Computed properties of AgIn4Bi (Pm)

The starting structure is that of In (R-3m), with 1/6 of the In replaced by Bi and 1/6 of the In replaced by Ag in one ordered arrangement.

How was it computed?
We optimised the atoms and lattice with plane-wave PBEsol in our DFT code, keeping the symmetry. For comparison we relaxed it with the machine-learned potential MACE-MPA-0, the hybrid HISS (our DFT code) and the hybrid HSE06 (our DFT code).

Computing times, on virtual CPUs of a shared AMD EPYC server
Method | k-points | One run
PBEsol (our DFT code) | 6×10×5 | 84 s on 1 CPU
OFR2 (VASP) | 6×10×5 | not given
HISS (our DFT code) | 6×10×5 | 92 s on 6 CPUs
HSE06 (our DFT code) | 6×10×5 | 89 s on 6 CPUs
MACE-MPA-0 | n/a | under 1 s on 1 CPU
One run is the wall time to compute the 6-atom cell from scratch, at fixed geometry with those k-points, plus any analysis of its bands, orbitals and charges, which differs between methods.

PBEsol: This metal's shear constants change too much with the k-mesh or smearing to give. HISS tends to make a metal's bands too wide and its moments too large, so a GGA is often nearer to measurement. HSE06 tends to make a metal's bands too wide and its moments too large, so a GGA is often nearer to measurement. HISS is a doubly range-separated hybrid on PBE, with exact exchange only at middle range. The density of states is a broadened average over interpolated bands, and can be 20% or more from the value at the Fermi level itself.

Where are the atoms?
Monoclinic, Pm (No. 6), with a = 6.505 Å, b = 3.382 Å, c = 6.903 Å, β = 93.9°
Ag 1b (0.893, 1/2, 0.340)
In 1a (0.956, 0, 0.999), 1a (0.281, 0, 0.337), 1a (0.673, 0, 0.604), 1b (0.170, 1/2, 0.695)
Bi 1b (0.528, 1/2, 0.026)

What does the calculation predict?
Formation energy (eV/atom): PBEsol gives 0.033, MACE-MPA-0 gives 0.034, HSE06 gives 0.031
Bulk modulus (GPa): PBEsol gives 49, MACE-MPA-0 gives 37
Density of states within 0.4 eV of E_F (states/eV per atom): PBEsol gives 0.42, HISS gives 0.35, HSE06 gives 0.36

r2SCAN in our DFT code has no result, as it relaxes the crystal to another structure.

What is known of its stability?
At 0 K, MACE-MPA-0 finds it unstable, with imaginary vibration in a supercell of 12 atoms (down to 25i cm⁻¹). In PBEsol it is unstable against its elements.